Monoclinic Mg2SnSiO6 from first principles

Mg2SnSiO6 was derived from MgSiO3 (Cmcm) by replacing 50% of the Si by Sn in an ordered pattern.

Method
We optimised the atoms and lattice with plane-wave PBEsol in VASP, keeping the symmetry. We then ran the hybrid HSE06 (VASP) on the result.

Computing times, on virtual CPUs of a shared Intel Xeon server
Method | k-points | One run
PBEsol (VASP) | 10×10×4 | 2.4 min on 1 CPU
r2SCAN (VASP) | 10×10×4 | 3.7 min on 2 CPUs
TPSSh (VASP) | 5×5×2 | 5.1 min on 6 CPUs
HSE06 (VASP) | 5×5×2 | 6.2 min on 6 CPUs
HSE06+BSE (VASP) | 10×10×4 | 34 min on 16 CPUs
One run is the wall time to compute the 10-atom cell from scratch, at fixed geometry with those k-points, plus any analysis of its bands, orbitals and charges, which differs between methods. The time of a method with +BSE in its name includes its semilocal bands and screening, but not the run whose gap it borrows.

For the thermal conductivity, force constants were fitted to randomly displaced supercells, with k-meshes of their own, for the phonons' Boltzmann equation with three-phonon, four-phonon and isotope scattering. The crystal is perfect, ordered and at its 0 K volume, and conduction and scattering by electrons are left out. With PBEsol, half of about 90 measured crystals came within a fifth and nine in ten within a factor of 1.7, not counting the softest and most anharmonic, for which no value is given. Heat that tunnels between modes is added, by Wigner's formula. Where vibrations are sensitive to thermal motion, as here, PBEsol has typically come out a sixth too low. A random alloy can conduct several times less than an ordered one, and tens of times less if its masses differ widely.

Properties
Property | PBEsol | HSE06
Band gap (eV) | 2.90 | 4.70
Formation energy (eV/atom) | −2.360 | n/a
Volume per atom (Å³) | 9.54 | n/a
Mean lattice thermal conductivity at 300 K (W/(m K)) | 5.5 | n/a

In PBEsol the gap is nearly direct; the valence edge is mainly O p; the conduction edge is mainly O s and Sn s. Excitons were added by the Bethe-Salpeter equation (HSE06+BSE, in VASP), on r2SCAN bands moved rigidly to the gap of HSE06. The equation's k-mesh and limited bands can put its refractive index 5% off, or 10% near the absorption edge. HSE06's gap is often 1 to 3 eV too narrow in a wide-gap crystal, and about 1 eV in a thin film, which puts the excitons too low by as much, and an index up to 15% too high. In HSE06+BSE, the mean refractive index at 589 nm is 1.91.

Stability
At 0 K, PBEsol finds no imaginary vibration at the zone centre.

Structure
The crystal is monoclinic (C2/m). Its primitive cell in fractional coordinates:
a, b, c = 4.939, 4.939, 7.086 Å; α, β, γ = 94.27°, 85.73°, 146.41°
O 0.0835 0.9165 0.2675
O 0.9165 0.0835 0.7325
O 0.6214 0.3786 0.5494
O 0.3786 0.6214 0.4506
O 0.3542 0.6458 0.0819
O 0.6458 0.3542 0.9181
Mg 0.739 0.261 0.2764
Mg 0.261 0.739 0.7236
Sn 0 0 0
Si 0 0 0.5